Relaxed structures from a DFT study of W on Pb's site in Pb2ZrTiO6 (R3m)

They can include metastable forms and reference structures, such as a clean host or a free molecule. Learned potentials proposed many of the starting structures, and made any amorphous part.

A periodic cell (O36Pb11Ti6WZr6, charge +4), relaxed in r2SCAN:
60
Lattice="5.7339 -6.621 -4.7477 -2.867 8.2762 -4.7477 5.7339 6.621 4.7477" pbc="T T T"
O 4.124 2.429 -7.553
Ti 2.854 1.734 -5.983
O 4.25 0.679 -5.381
O 7.023 5.485 -5.399
O 4.223 5.763 -5.296
O 1.39 5.627 -5.244
O 5.719 -1.96 -4.99
O 2.845 3.135 -4.921
Pb 5.781 3.425 -4.886
W 5.758 -5.827 -4.262
Zr 8.573 4.944 -4.087
Zr 5.692 0.013 -3.971
Zr 2.877 4.963 -3.848
O 5.879 1.804 -2.914
O 2.824 6.812 -2.939
O 7.212 -0.816 -2.784
O 7.141 4.349 -2.774
O 7.359 9.052 -2.814
O 4.309 -0.82 -2.685
O 4.448 4.252 -2.743
Pb 5.791 -2.954 -2.629
Pb 8.363 1.594 -2.598
O 1.365 4.257 -2.577
Pb 0.259 6.754 -2.647
O 1.42 9.08 -2.563
O 4.28 9.154 -2.571
Pb 5.618 6.528 -2.48
Pb 2.822 1.376 -2.394
Ti -0.077 3.471 -1.721
Ti 2.906 -1.712 -1.478
Ti 8.603 -1.642 -1.485
Ti 5.713 3.375 -1.529
Ti 2.893 8.293 -1.489
O 4.417 12.064 -0.669
O 7.255 2.514 -0.588
O 1.472 7.237 -0.566
O 7.196 7.315 -0.614
O 4.343 2.446 -0.539
O 4.264 7.287 -0.541
O 3.047 -0.179 -0.379
O 8.419 -0.137 -0.401
O 1.31 1.876 -0.404
O 10.248 1.927 -0.393
O 5.807 4.881 -0.394
Pb 5.67 10.021 -0.366
Pb 5.782 -0.178 -0.316
Pb 8.447 4.941 -0.156
O 2.849 9.74 -0.206
Pb 2.825 5.068 -0.116
O 2.873 13.984 0.139
Zr 8.434 1.651 0.837
Zr 3.079 1.701 0.889
Zr 5.687 6.722 0.929
O 2.702 3.408 1.816
O 8.714 3.408 1.788
O 5.767 8.497 1.844
O 4.248 5.703 1.978
O 7.257 5.78 1.966
Pb 5.739 3.65 2.1
O 4.311 10.92 2.088

A periodic cell (O36Pb11Ti6WZr6, charge +2), relaxed in r2SCAN:
60
Lattice="5.7339 -6.621 -4.7477 -2.867 8.2762 -4.7477 5.7339 6.621 4.7477" pbc="T T T"
O 4.126 2.425 -7.815
Ti 2.772 1.69 -6.158
O 4.347 0.758 -5.459
O 4.223 5.81 -5.344
O 5.788 -1.702 -5.231
O 2.985 3.225 -5.174
O 6.992 5.635 -5.22
O 1.285 5.838 -5.204
Pb 5.592 3.387 -4.847
W -1.877 7.7 -4.347
Zr 5.699 0.099 -3.945
Zr 8.528 4.795 -3.933
Zr 2.831 5.033 -3.948
O 8.547 6.789 -3.081
O 7.138 -0.908 -2.87
O 5.7 1.774 -2.859
O 4.408 4.156 -2.884
O 4.182 9.144 -2.93
O 4.232 -0.914 -2.833
O 1.445 4.038 -2.825
O 7.141 4.046 -2.764
O 2.994 6.732 -2.824
O 1.47 9.059 -2.772
Pb 5.975 -3.056 -2.661
O 7.153 9.039 -2.574
Pb 2.746 1.932 -2.54
Pb 0.121 6.434 -2.5
Pb 8.619 1.563 -2.41
Pb 5.584 6.558 -2.45
Ti 2.987 -1.715 -1.731
Ti 8.695 -1.681 -1.474
Ti 0.003 3.278 -1.454
Ti 5.758 3.306 -1.509
Ti 2.878 8.254 -1.537
O 4.399 7.496 -0.572
O 3.044 9.954 -0.585
O 2.562 0.002 -0.506
O 8.471 -0.011 -0.516
O 4.313 2.46 -0.548
O 7.117 2.477 -0.494
O 10.003 2.515 -0.536
O 1.478 2.582 -0.54
O 5.756 4.963 -0.543
O 1.572 7.43 -0.46
O 4.094 12.678 -0.514
O 7.294 7.334 -0.444
Pb 5.971 0.069 -0.157
Pb 8.463 5.029 -0.226
Pb 2.74 5.07 -0.106
Pb 5.68 9.855 -0.069
Zr 3.013 1.76 0.843
Zr 8.789 1.57 0.887
Zr 5.706 6.582 0.95
O 7.256 5.656 1.828
O 2.737 3.4 1.926
O 4.133 5.779 1.944
O 5.725 8.394 1.878
O 4.43 10.862 1.887
O 8.476 3.326 2.01
Pb 5.978 3.128 2.077

A periodic cell (O36Pb11Ti6WZr6), relaxed in r2SCAN:
60
Lattice="5.7339 -6.621 -4.7477 -2.867 8.2762 -4.7477 5.7339 6.621 4.7477" pbc="T T T"
W 2.841 2.449 -8.787
O 4.468 2.289 -7.562
Ti 2.854 1.732 -6.371
O 4.288 0.562 -5.422
O 7.134 5.639 -5.387
O 2.908 3.255 -5.264
O 4.331 5.736 -5.263
O 1.386 5.736 -5.223
O 5.724 -1.963 -5.027
Pb 2.886 -1.458 -4.888
Pb 5.697 3.438 -4.849
Pb 2.888 8.102 -4.821
Zr 5.748 -0.025 -3.961
Zr 2.804 4.884 -3.879
Zr 8.583 5.09 -3.913
O 8.604 7.039 -3.315
O 4.158 -0.776 -2.852
O 5.668 1.746 -2.95
O 4.391 4.085 -2.884
O 2.912 6.681 -2.909
O 7.301 -0.759 -2.845
O 7.077 4.225 -2.831
O 6.978 8.912 -2.793
O 1.527 9.033 -2.802
O 4.198 9.055 -2.776
Pb 5.729 -3.207 -2.63
O 1.44 3.986 -2.596
Pb -0.011 6.788 -2.591
Pb 8.566 1.45 -2.485
Pb 3.118 1.551 -2.537
Pb 5.622 6.703 -2.512
Ti 0 3.309 -1.583
Ti 5.768 3.392 -1.563
Ti 2.892 -1.664 -1.5
Ti 8.569 -1.673 -1.491
Ti 2.841 8.329 -1.503
O 4.253 2.49 -0.646
O 7.165 2.474 -0.633
O 7.212 7.24 -0.573
O 1.434 7.343 -0.611
O 4.282 7.379 -0.57
O 4.352 12.23 -0.608
O 3.023 -0.091 -0.516
O 8.444 -0.084 -0.517
O 5.64 4.886 -0.485
O 1.211 1.998 -0.372
O 10.2 2.012 -0.388
O 2.943 9.824 -0.366
Pb 5.494 9.97 -0.204
Pb 2.968 5.064 -0.091
Zr 3 1.694 0.806
Zr 8.455 1.718 0.834
Zr 5.783 6.692 0.869
O 2.742 3.411 1.812
O 5.581 8.445 1.802
O 8.734 3.383 1.883
O 7.182 5.648 1.938
O 4.251 5.701 1.89
O 4.356 10.845 2.065
Pb 5.733 3.632 2.213

A periodic cell (O36Pb11Ti6WZr6, atomic moments summing to 1.8 μB), relaxed in r2SCAN:
60
Lattice="5.7339 -6.621 -4.7477 -2.867 8.2762 -4.7477 5.7339 6.621 4.7477" pbc="T T T"
W 2.856 2.528 -8.864
O 4.425 2.3 -7.565
Ti 2.855 1.632 -6.267
O 4.269 0.574 -5.4
O 7.137 5.654 -5.378
O 2.899 3.193 -5.267
O 4.341 5.714 -5.26
O 1.382 5.715 -5.238
O 5.709 -1.961 -5.037
Pb 2.905 -1.533 -4.847
Pb 5.734 3.446 -4.834
Pb 2.866 8.104 -4.846
Zr 5.761 -0.021 -3.933
Zr 2.811 4.886 -3.892
Zr 8.581 5.13 -3.901
O 8.606 7.044 -3.235
O 4.145 -0.765 -2.856
O 5.693 1.749 -2.937
O 4.386 4.076 -2.879
O 2.895 6.686 -2.927
O 7.304 -0.769 -2.845
O 7.07 4.23 -2.836
O 7.032 8.913 -2.799
O 1.536 9.053 -2.803
O 4.204 9.058 -2.767
Pb 5.719 -3.211 -2.629
O 1.437 3.998 -2.625
Pb -0.044 6.799 -2.597
Pb 8.609 1.511 -2.473
Pb 3.067 1.585 -2.507
Pb 5.651 6.734 -2.531
Ti 0.003 3.315 -1.603
Ti 5.767 3.39 -1.555
Ti 2.891 -1.657 -1.495
Ti 8.557 -1.658 -1.488
Ti 2.835 8.319 -1.491
O 4.259 2.48 -0.628
O 7.177 2.489 -0.614
O 7.227 7.237 -0.568
O 1.422 7.346 -0.611
O 4.281 7.371 -0.574
O 4.351 12.237 -0.6
O 3.06 -0.1 -0.497
O 8.402 -0.087 -0.501
O 1.228 1.995 -0.473
O 10.182 2.012 -0.472
O 5.635 4.88 -0.468
O 2.933 9.826 -0.378
Pb 5.497 9.968 -0.211
Pb 2.954 5.063 -0.101
Zr 2.999 1.69 0.824
Zr 8.456 1.686 0.842
Zr 5.77 6.666 0.878
O 2.754 3.415 1.8
O 8.743 3.39 1.849
O 5.594 8.445 1.757
O 7.191 5.648 1.938
O 4.235 5.714 1.895
O 4.353 10.843 2.045
Pb 5.725 3.601 2.242

A periodic cell (O36Pb11Ti6WZr6, charge -2, atomic moments summing to 1.8 μB), relaxed in r2SCAN:
60
Lattice="5.7339 -6.621 -4.7477 -2.867 8.2762 -4.7477 5.7339 6.621 4.7477" pbc="T T T"
O 4.027 2.601 -7.645
Ti 2.895 1.678 -6.329
O 4.321 0.805 -5.382
O 4.221 5.782 -5.346
O 2.797 3.258 -5.199
O 6.986 5.652 -5.235
O 1.347 5.79 -5.246
O 5.799 -1.793 -5.139
Pb 0.238 3.198 -4.928
Pb 5.833 3.422 -4.829
W -1.689 7.605 -4.266
Zr 5.664 0.048 -3.922
Zr 8.67 4.941 -3.914
Zr 2.916 4.962 -3.9
O 4.225 -0.919 -2.881
O 7.167 3.973 -2.903
O 4.449 4.116 -2.863
O 2.941 6.761 -2.871
O 8.403 6.761 -2.903
O 4.117 9.196 -2.936
O 7.147 -0.9 -2.844
O 5.752 1.717 -2.806
O 1.418 4.084 -2.839
O 1.406 9.033 -2.752
Pb 5.841 -3.096 -2.556
Pb 2.613 1.666 -2.573
O 7.008 9.043 -2.588
Pb 8.402 1.715 -2.509
Pb 0.246 6.502 -2.518
Pb 5.861 6.715 -2.446
Ti 8.668 -1.663 -1.51
Ti 2.851 -1.646 -1.521
Ti -0.029 3.284 -1.491
Ti 5.679 3.31 -1.498
Ti 2.891 8.27 -1.487
O 2.791 0.123 -0.669
O 4.123 12.462 -0.679
O 10.041 2.45 -0.562
O 7.166 2.471 -0.586
O 1.519 2.573 -0.607
O 5.821 4.971 -0.553
O 4.404 7.536 -0.594
O 2.902 9.962 -0.588
O 8.422 -0.05 -0.495
O 7.206 7.408 -0.485
O 4.364 2.545 -0.444
O 1.606 7.507 -0.358
Pb 5.911 0.015 -0.099
Pb 2.658 4.882 -0.075
Pb 8.5 5.021 -0.066
Zr 2.873 1.636 0.841
Zr 8.723 1.632 0.82
Zr 5.66 6.589 0.892
O 8.457 3.394 1.844
O 7.264 5.793 1.831
O 2.72 3.428 1.871
O 4.161 5.754 1.942
O 5.845 8.379 1.859
O 4.416 10.778 1.954
Pb 5.895 3.123 2.137

A periodic cell (O36Pb11Ti6WZr6, charge -4), relaxed in r2SCAN:
60
Lattice="5.7339 -6.621 -4.7477 -2.867 8.2762 -4.7477 5.7339 6.621 4.7477" pbc="T T T"
O 3.914 2.737 -7.732
Ti 2.985 1.598 -6.444
O 4.28 0.808 -5.287
O 6.963 5.598 -5.262
O 4.199 5.835 -5.322
O 2.825 3.333 -5.243
O 1.355 5.808 -5.224
O 5.79 -1.805 -5.107
Pb 0.326 3.062 -5.075
Pb 5.846 3.426 -4.811
W -1.683 7.599 -4.18
Zr 5.699 0.034 -3.9
Zr 2.871 4.942 -3.887
O 8.221 6.782 -2.964
O 7.176 3.974 -2.93
O 4.448 4.138 -2.859
O 2.993 6.793 -2.869
O 4.137 9.213 -2.94
O 4.229 -0.858 -2.824
O 7.19 -0.872 -2.83
O 5.737 1.735 -2.798
O 1.415 4.043 -2.819
O 1.473 9.15 -2.706
Pb 2.63 1.603 -2.622
Pb 0.134 6.558 -2.607
O 7 9.099 -2.556
Pb 5.854 -3.235 -2.508
Pb 8.508 1.888 -2.546
Pb 5.83 6.629 -2.457
Ti 8.663 -1.665 -1.52
Ti 2.845 -1.645 -1.454
Ti 0.008 3.277 -1.494
Ti 5.679 3.282 -1.5
Ti 2.881 8.275 -1.483
O 2.639 0.167 -0.752
O 4.001 12.58 -0.769
O 7.203 2.5 -0.599
O 1.554 2.617 -0.591
O 5.814 4.976 -0.581
O 4.399 7.557 -0.565
O 2.974 9.987 -0.587
O 10.085 2.416 -0.523
O 7.157 7.476 -0.479
O 8.443 -0.085 -0.441
O 4.373 2.526 -0.442
O 1.603 7.58 -0.326
Pb 6.001 -0.086 -0.118
Pb 2.637 4.803 -0.075
Pb 8.56 5 0.001
Zr 2.868 1.545 0.844
Zr 8.722 1.644 0.827
Zr 3.024 11.616 0.822
Zr 5.661 6.57 0.884
O 7.29 5.796 1.774
O 2.669 3.407 1.87
O 8.484 3.408 1.868
O 5.86 8.315 1.921
O 4.194 5.7 1.959
O 4.334 10.633 1.998
Pb 5.829 3.09 2.144

A periodic cell (O36Pb11Ti6WZr6, charge -3, atomic moments summing to 0.9 μB), relaxed in r2SCAN:
60
Lattice="5.7339 -6.621 -4.7477 -2.867 8.2762 -4.7477 5.7339 6.621 4.7477" pbc="T T T"
O 3.957 2.655 -7.641
Ti 2.897 1.653 -6.357
O 4.307 0.791 -5.372
O 6.99 5.632 -5.259
O 4.196 5.82 -5.327
O 2.794 3.308 -5.2
O 1.315 5.828 -5.206
O 5.807 -1.813 -5.117
Pb 0.253 3.105 -5.02
Pb 5.862 3.436 -4.814
W -1.665 7.592 -4.191
Zr 5.702 0.042 -3.915
Zr 2.877 4.949 -3.886
O 4.228 -0.89 -2.874
O 7.182 3.988 -2.929
O 4.447 4.159 -2.853
O 2.971 6.794 -2.869
O 8.303 6.809 -2.888
O 4.128 9.224 -2.941
O 7.169 -0.883 -2.835
O 5.717 1.741 -2.814
O 1.413 4.058 -2.803
O 1.471 9.149 -2.7
Pb 2.605 1.601 -2.601
Pb 8.495 1.899 -2.552
Pb 5.889 -3.22 -2.538
Pb 0.175 6.528 -2.55
Pb 5.812 6.626 -2.46
O 6.989 9.113 -2.544
Ti 2.879 -1.668 -1.563
Ti 8.662 -1.658 -1.518
Ti -0.009 3.269 -1.493
Ti 5.666 3.283 -1.502
Ti 2.886 8.289 -1.488
O 2.723 0.081 -0.72
O 4.114 12.55 -0.743
O 7.188 2.501 -0.606
O 1.529 2.56 -0.583
O 5.827 4.99 -0.588
O 4.415 7.559 -0.584
O 2.974 9.992 -0.575
O 10.063 2.421 -0.54
O 8.43 -0.084 -0.448
O 4.364 2.532 -0.436
O 7.173 7.497 -0.448
O 1.603 7.574 -0.34
Pb 5.978 -0.074 -0.13
Pb 2.649 4.787 -0.082
Pb 8.532 4.994 -0.066
Zr 2.856 1.528 0.844
Zr 8.717 1.633 0.816
Zr 3.018 11.647 0.819
Zr 5.645 6.568 0.888
O 8.492 3.424 1.825
O 7.287 5.806 1.774
O 2.66 3.396 1.874
O 4.176 5.699 1.947
O 5.843 8.332 1.9
O 4.35 10.669 1.992
Pb 5.822 3.082 2.139

A periodic cell (O36Pb11Ti6WZr6, charge -1, atomic moments summing to 0.9 μB), relaxed in r2SCAN:
60
Lattice="5.7339 -6.621 -4.7477 -2.867 8.2762 -4.7477 5.7339 6.621 4.7477" pbc="T T T"
O 4.007 2.524 -7.703
Ti 2.863 1.727 -6.246
O 4.353 0.803 -5.408
O 4.198 5.82 -5.347
O 5.813 -1.763 -5.182
O 2.878 3.251 -5.199
O 6.972 5.654 -5.219
O 1.304 5.757 -5.2
Pb 0.109 3.303 -4.85
Pb 5.807 3.403 -4.819
W -1.689 7.615 -4.387
Zr 5.646 0.044 -3.923
Zr 8.629 4.919 -3.932
Zr 2.918 4.997 -3.897
O 8.574 6.821 -3.014
O 4.241 -0.943 -2.873
O 7.154 -0.893 -2.855
O 7.172 4.014 -2.863
O 4.452 4.119 -2.868
O -1.274 4.2 -2.854
O 2.953 6.752 -2.851
O 4.114 9.187 -2.932
O 5.775 1.731 -2.82
O 1.461 4.047 -2.837
O 1.387 9.01 -2.747
Pb 5.85 -3.069 -2.575
Pb 2.625 1.755 -2.556
O 7.013 9.02 -2.567
Pb 8.368 1.664 -2.49
Pb 0.225 6.509 -2.521
Pb 5.827 6.714 -2.417
Ti 2.842 -1.671 -1.536
Ti 8.667 -1.661 -1.503
Ti -0.032 3.278 -1.482
Ti 5.676 3.316 -1.485
Ti 2.889 8.254 -1.489
O 4.107 12.413 -0.7
O 2.823 0.084 -0.595
O 1.494 2.549 -0.597
O 7.143 2.466 -0.567
O 10.03 2.482 -0.562
O 4.427 7.531 -0.601
O 2.89 9.929 -0.564
O 8.423 -0.031 -0.51
O 4.336 2.552 -0.452
O 5.802 4.97 -0.53
O 7.276 7.338 -0.516
O 1.603 7.45 -0.394
Pb 5.911 0.033 -0.115
Pb 2.679 4.922 -0.067
Pb 8.495 5.003 -0.07
Zr 8.734 1.618 0.84
Zr 2.867 1.652 0.865
Zr 5.669 6.59 0.911
O 8.452 3.386 1.836
O 5.842 8.398 1.841
O 2.703 3.422 1.893
O 4.158 5.755 1.941
O 7.257 5.799 1.868
Pb 5.908 3.113 2.105

A periodic cell (O36Pb11Ti6WZr6, charge -1, atomic moments summing to 2.7 μB), relaxed in r2SCAN:
60
Lattice="5.7339 -6.621 -4.7477 -2.867 8.2762 -4.7477 5.7339 6.621 4.7477" pbc="T T T"
O 4.041 2.534 -7.719
Ti 2.847 1.721 -6.258
O 4.347 0.803 -5.413
O 4.206 5.81 -5.349
O 5.801 -1.776 -5.151
O 2.902 3.26 -5.226
O 6.966 5.623 -5.227
O 1.325 5.781 -5.227
Pb 0.09 3.286 -4.828
Pb 5.739 3.386 -4.827
W -1.72 7.614 -4.321
Zr 5.653 0.047 -3.939
Zr 8.601 4.869 -3.9
Zr 2.899 5 -3.894
O 8.447 6.759 -2.997
O 4.237 -0.926 -2.86
O 7.163 -0.878 -2.858
O 1.444 4.045 -2.856
O 4.445 4.117 -2.877
O 2.969 6.761 -2.852
O 4.131 9.184 -2.932
O 5.762 1.725 -2.824
O 7.15 3.996 -2.848
O 1.412 9.032 -2.746
Pb 5.859 -3.091 -2.574
O 7.029 9.037 -2.571
Pb 8.381 1.599 -2.482
Pb 2.62 1.716 -2.541
Pb 0.192 6.525 -2.536
Pb 5.85 6.713 -2.458
Ti 2.88 -1.656 -1.582
Ti 8.673 -1.674 -1.493
Ti -0.026 3.277 -1.472
Ti 5.69 3.314 -1.5
Ti 2.905 8.253 -1.49
O 4.104 12.478 -0.65
O 2.743 0.136 -0.647
O 7.149 2.462 -0.566
O 1.517 2.594 -0.591
O 5.814 4.965 -0.551
O 4.429 7.531 -0.589
O 2.953 9.953 -0.577
O 8.437 -0.037 -0.501
O 4.345 2.534 -0.458
O 10.044 2.47 -0.546
O 7.276 7.349 -0.509
O 1.622 7.488 -0.366
Pb 5.918 0.036 -0.103
Pb 2.647 4.949 -0.094
Pb 8.473 5.027 -0.118
Zr 8.738 1.627 0.841
Zr 2.924 1.699 0.86
Zr 5.662 6.58 0.904
O 7.267 5.759 1.817
O 2.709 3.423 1.894
O 8.463 3.386 1.875
O 4.163 5.75 1.949
O 5.841 8.374 1.859
O 4.448 10.793 1.913
Pb 5.933 3.141 2.142

A periodic cell (O36Pb11Ti6WZr6, charge +1, atomic moments summing to 0.9 μB), relaxed in r2SCAN:
60
Lattice="5.7339 -6.621 -4.7477 -2.867 8.2762 -4.7477 5.7339 6.621 4.7477" pbc="T T T"
W 2.862 2.465 -8.868
O 4.405 2.362 -7.563
Ti 2.851 1.639 -6.251
O 4.271 0.575 -5.42
O 7.133 5.655 -5.377
O 4.33 5.713 -5.271
O 2.9 3.181 -5.23
O 1.395 5.725 -5.239
O 5.681 -1.995 -5.003
Pb 2.866 8.081 -4.861
Pb 2.878 -1.563 -4.849
Pb 5.734 3.44 -4.842
Zr 5.755 -0.034 -3.964
Zr 2.811 4.879 -3.899
Zr 8.578 5.122 -3.91
O 8.631 7.071 -3.298
O 5.67 1.739 -2.944
O 4.393 4.097 -2.878
O 2.929 6.683 -2.932
O 4.161 -0.765 -2.841
O 7.286 -0.772 -2.843
O 7.074 4.243 -2.833
O 1.513 9.016 -2.783
O 7.075 8.977 -2.816
Pb 5.717 -3.192 -2.665
O -1.373 4.25 -2.685
O 4.223 9.068 -2.724
O 1.427 4.03 -2.594
Pb 0.001 6.822 -2.627
Pb 8.562 1.45 -2.497
Pb 3.134 1.551 -2.527
Pb 5.568 6.666 -2.517
Ti -0.017 3.349 -1.647
Ti 5.774 3.397 -1.561
Ti 2.891 -1.661 -1.496
Ti 8.556 -1.673 -1.49
Ti 2.838 8.324 -1.476
O 4.266 2.488 -0.635
O 7.188 2.512 -0.618
O 1.429 7.325 -0.612
O 7.216 7.258 -0.572
O 4.274 7.368 -0.559
O 4.354 12.22 -0.615
O 3.03 -0.113 -0.477
O 8.407 -0.087 -0.503
O 5.64 4.903 -0.488
O 1.228 1.964 -0.393
O 10.209 1.96 -0.404
O 2.925 9.82 -0.352
Pb 5.473 9.965 -0.256
Pb 2.981 5.058 -0.117
Zr 3.026 1.71 0.82
Zr 8.432 1.691 0.838
Zr 5.775 6.695 0.889
O 2.77 3.427 1.81
O 8.754 3.398 1.837
O 5.578 8.466 1.79
O 7.187 5.65 1.934
O 4.243 5.727 1.899
Pb 5.721 3.636 2.223

A periodic cell (O36Pb11Ti6WZr6, charge +1, atomic moments summing to 2.7 μB), relaxed in r2SCAN:
60
Lattice="5.7339 -6.621 -4.7477 -2.867 8.2762 -4.7477 5.7339 6.621 4.7477" pbc="T T T"
O 4.368 2.39 -7.508
Ti 2.841 1.631 -6.218
O 4.264 0.567 -5.415
O 7.135 5.648 -5.382
O 1.446 5.706 -5.313
O 4.324 5.661 -5.313
O 2.918 3.124 -5.15
O 5.658 -1.964 -5.045
Pb 2.936 -1.605 -4.853
Pb 5.71 3.466 -4.849
W 5.744 -5.852 -4.196
Zr 5.766 0.015 -3.945
Zr 2.803 4.887 -3.893
Zr 8.579 5.114 -3.902
O 8.61 7.069 -3.313
O 5.643 1.761 -2.927
O 4.395 4.139 -2.862
O 2.926 6.694 -2.945
O 7.186 -0.896 -2.815
O 4.204 -0.827 -2.84
O 7.072 4.258 -2.808
O 1.501 9.015 -2.786
O 4.205 9.089 -2.744
O 7.143 9.052 -2.741
Pb 5.678 -3.044 -2.595
O 1.426 4.021 -2.618
Pb -0.008 6.838 -2.607
Pb 8.737 1.488 -2.485
Pb 3.085 1.603 -2.512
Pb 5.55 6.605 -2.528
Ti -0.011 3.346 -1.622
Ti 2.853 -1.654 -1.503
Ti 8.565 -1.672 -1.5
Ti 5.794 3.359 -1.548
Ti 2.845 8.326 -1.491
O 4.267 2.462 -0.63
O 7.172 2.503 -0.581
O 1.435 7.317 -0.608
O 7.228 7.251 -0.572
O 4.283 7.372 -0.583
O 4.367 12.213 -0.605
O 3.022 -0.133 -0.462
O 8.409 -0.109 -0.489
O 1.256 2.034 -0.465
O 10.167 2.014 -0.504
O 5.613 4.894 -0.467
O 2.927 9.829 -0.373
Pb 5.477 9.938 -0.247
Pb 5.726 -0.125 -0.106
Pb 2.979 5.048 -0.122
Zr 2.977 1.704 0.82
Zr 8.485 1.658 0.845
Zr 5.783 6.655 0.866
O 5.569 8.446 1.749
O 2.868 3.431 1.799
O 8.717 3.399 1.816
O 4.188 5.804 1.912
O 7.189 5.672 1.964
O 4.342 10.844 2.057
Pb 5.722 3.546 2.217

A periodic cell (O36Pb11Ti6WZr6, charge +3, atomic moments summing to 0.9 μB), relaxed in r2SCAN:
60
Lattice="5.7339 -6.621 -4.7477 -2.867 8.2762 -4.7477 5.7339 6.621 4.7477" pbc="T T T"
O 1.599 2.518 -7.531
O 4.128 2.502 -7.529
Ti 2.862 1.758 -6.017
O 4.27 0.722 -5.362
O 7.037 5.471 -5.437
O 4.209 5.772 -5.295
O 1.344 5.574 -5.206
O 5.756 -1.925 -5.001
Pb 5.844 3.42 -4.962
O 2.789 3.117 -4.886
W 5.744 -5.931 -4.267
O 8.591 7.195 -4.237
Zr 5.665 0.045 -3.936
Zr 2.873 4.961 -3.837
O 0.153 1.826 -2.964
O 5.923 1.845 -2.908
O 2.765 6.803 -2.933
O 7.254 -0.766 -2.8
O 7.174 4.433 -2.763
O 4.466 4.264 -2.728
O 4.197 9.183 -2.659
Pb 5.729 -2.983 -2.623
O 4.402 -0.865 -2.596
Pb 8.406 1.581 -2.59
Pb 0.244 6.801 -2.633
O 1.351 9.079 -2.565
Pb 2.579 1.496 -2.485
O 1.451 4.142 -2.51
Pb 5.688 6.496 -2.512
Ti -0.058 3.403 -1.63
Ti 2.895 -1.679 -1.487
Ti 8.607 -1.651 -1.511
Ti 5.684 3.33 -1.542
Ti 2.901 8.302 -1.504
O 7.217 7.296 -0.677
O 4.389 12.073 -0.73
O 7.294 2.527 -0.621
O 1.457 7.247 -0.556
O 4.265 7.324 -0.558
O 4.388 2.445 -0.507
O 8.468 -0.137 -0.412
O 1.293 1.95 -0.446
O 10.276 2.014 -0.432
O 5.858 4.884 -0.394
O 2.98 -0.213 -0.326
Pb 5.792 -0.16 -0.304
Pb 5.71 10.028 -0.294
Pb 8.385 4.915 -0.215
O 2.787 9.752 -0.247
Pb 2.722 5.075 -0.138
Zr 2.877 11.584 0.686
Zr 8.488 1.658 0.828
Zr 3.016 1.706 0.851
Zr 5.665 6.651 0.885
O 2.697 3.431 1.795
O 8.698 3.435 1.753
O 4.275 5.712 2.008
O 7.304 5.826 1.95
O 4.372 10.819 2.035
Pb 5.74 3.539 2.108

A periodic cell (O36Pb11Ti6WZr6, charge +4), relaxed in r2SCAN:
60
Lattice="5.7339 -6.621 -4.7477 -2.867 8.2762 -4.7477 5.7339 6.621 4.7477" pbc="T T T"
O 4.222 2.309 -7.618
Ti 2.897 1.717 -6.262
O 2.699 3.349 -5.372
O 5.8 -1.724 -5.267
O 4.246 0.737 -5.288
O 4.287 5.899 -5.197
O 7.181 5.921 -5.203
O 1.344 6.025 -5.062
Pb 2.99 -1.386 -5.018
Pb 5.97 3.182 -4.811
Zr 2.858 5.102 -4.031
Zr 8.706 4.957 -3.894
Zr 5.67 0.065 -3.787
O 2.848 1.17 -2.946
O 1.449 8.899 -2.943
O 7.201 8.865 -2.88
O 4.272 -1.189 -2.844
O 7.2 -0.94 -2.833
O 1.545 3.785 -2.768
O 4.129 3.824 -2.757
O 7.037 4.135 -2.798
O 4.201 8.911 -2.826
Pb 5.798 -3.099 -2.667
O 5.849 1.74 -2.734
O 8.501 6.601 -2.74
Pb 8.803 1.504 -2.642
O 2.789 6.539 -2.623
Pb 5.935 6.596 -2.521
Pb 0.102 6.675 -2.433
O 5.791 11.308 -2.423
W 2.868 2.609 -2.028
Ti 2.865 -1.982 -1.66
Ti 8.629 -1.627 -1.472
Ti -0.166 3.315 -1.48
Ti 5.936 3.339 -1.48
Ti 2.93 8.258 -1.538
O 8.573 0.061 -0.588
O 4.135 2.321 -0.607
O 1.578 2.352 -0.611
O 5.595 4.934 -0.53
O 7.072 7.45 -0.548
O 1.355 7.487 -0.47
O 2.716 9.937 -0.55
O 4.164 7.459 -0.357
O 4.297 12.561 -0.425
O 7.059 2.53 -0.298
O 10.078 2.539 -0.341
Pb 5.905 9.681 -0.176
Pb 5.822 0.087 -0.134
Pb 2.915 5.354 -0.135
Pb 2.786 14.758 -0.062
Zr 8.618 1.58 0.854
Zr 5.874 6.582 0.951
Zr 2.843 1.745 1.083
O 7.223 5.426 1.913
O 4.207 5.743 1.922
O 5.559 8.276 2.015
O 4.397 10.692 1.998
O 2.894 3.337 2.125
Pb 5.692 3.409 2.26

A periodic cell (O36Pb11Ti6WZr6, charge +2), relaxed in r2SCAN:
60
Lattice="5.7339 -6.621 -4.7477 -2.867 8.2762 -4.7477 5.7339 6.621 4.7477" pbc="T T T"
O 4.265 2.262 -7.609
Ti 2.948 1.666 -6.264
O 2.692 3.344 -5.386
O 5.687 -1.688 -5.275
Pb 3.231 -1.649 -5.205
O 4.23 0.777 -5.238
O 4.306 5.873 -5.216
O 7.199 5.958 -5.198
O 1.387 6.052 -5.072
Pb 5.944 3.16 -4.785
Pb 8.549 8.163 -4.774
Zr 2.911 5.016 -3.987
Zr 8.705 4.948 -3.918
Zr 5.698 0.04 -3.807
O 1.469 8.862 -2.961
O 2.556 1.18 -2.883
O 1.384 3.996 -2.856
O 7.211 8.872 -2.93
O 4.282 -1.167 -2.828
O 7.214 -0.99 -2.848
O 5.817 1.732 -2.755
O 6.969 4.146 -2.805
O 4.222 8.924 -2.789
Pb 5.864 -3.1 -2.674
O 4.091 3.855 -2.676
O 2.822 6.559 -2.656
O 8.493 6.591 -2.708
Pb 8.887 1.653 -2.641
Pb 0.197 6.635 -2.473
Pb 5.959 6.59 -2.523
O 5.828 11.298 -2.423
W 2.638 2.63 -1.98
Ti 2.92 -1.984 -1.659
Ti 0.051 3.259 -1.551
Ti 8.641 -1.61 -1.483
Ti 5.835 3.318 -1.482
Ti 2.937 8.269 -1.539
O 8.546 0.046 -0.592
O 4.103 2.388 -0.591
O 7.031 7.523 -0.587
O 5.595 4.971 -0.496
O 1.341 7.49 -0.5
O 2.688 9.926 -0.533
O 1.417 2.406 -0.362
O 9.966 2.559 -0.403
O 4.35 12.533 -0.378
O 6.982 2.527 -0.284
O 4.156 7.463 -0.339
Pb 5.945 9.729 -0.314
Pb 5.829 0.01 -0.101
Pb 3.085 5.363 -0.12
Zr 8.627 1.603 0.797
Zr 2.884 1.755 1.049
Zr 6.015 6.6 0.959
O 4.276 5.701 1.908
O 7.208 5.374 1.981
O 5.522 8.258 2.041
O 4.243 10.635 2.043
O 2.936 3.308 2.155
Pb 5.689 3.466 2.214
